Relaxed structures: VSn2S2Se4

Sheets with different numbers of (001) layers were taken from layered VSn2S2Se4, stacked as in the bulk. Indices refer to the conventional cell of the ordered crystal (Cm). Each sheet stands free in vacuum, and its atoms and in-plane lattice relaxed.

VSn2S2Se4 (Cm), spin-polarized, relaxed in rVV10:
{"group": "Cm", "cell": {"a": 19.991, "b": 3.72, "c": 5.873, "beta": 90.77}, "sites": [["S", "2a", 0.0488, 0.5, 0.7603], ["S", "2a", 0.0978, 0, 0.239], ["Se", "2a", 0.2182, 0, 0.7377], ["Se", "2a", 0.2774, 0.5, 0.2948], ["Se", "2a", 0.3991, 0.5, 0.7327], ["Se", "2a", 0.4561, 0, 0.2387], ["Sn", "2a", 0.1632, 0.5, 0.0242], ["Sn", "2a", 0.3355, 0, 0.0157], ["V", "2a", 0.004, 0, 0.9569]]}

A sheet of VSn2S2Se4 (Cm), 1 layer, spin-polarized, relaxed in rVV10:
9
Lattice="10.0739 -0.0017 0 -0.6767 3.6315 0 0 0 16.2787" pbc="T T F"
Se 4.986 2.808 6.374
Se 8.926 1.663 6.848
S 1.852 0.345 6.87
Sn 6.509 1.213 7.972
Sn 2.847 2.409 8.106
V 0.061 0.011 8.577
Se 4.36 0.812 9.73
S 0.674 2.004 9.706
Se 7.375 3.253 9.732

A sheet of VSn2S2Se4 (Cm), 2 layers, spin-polarized, relaxed in rVV10:
18
Lattice="10.0841 -0.0078 0 -0.6796 3.647 0 0 0 22.1321" pbc="T T F"
Se 4.933 2.806 6.349
S 1.809 0.337 6.828
Se 8.871 1.653 6.792
Sn 6.462 1.204 7.938
Sn 2.79 2.407 8.075
V 0.011 0.002 8.506
Se 4.294 0.8 9.705
S 0.601 1.999 9.657
Se 7.343 3.255 9.685
Se 8.839 1.647 12.499
Se 5.129 2.843 12.591
S 2.162 0.403 12.693
V 0.238 0.044 13.8
Sn 6.643 1.238 14.242
Sn 2.969 2.44 14.298
S 0.651 2.008 15.307
Se 7.706 3.323 15.626
Se 4.443 0.828 15.92
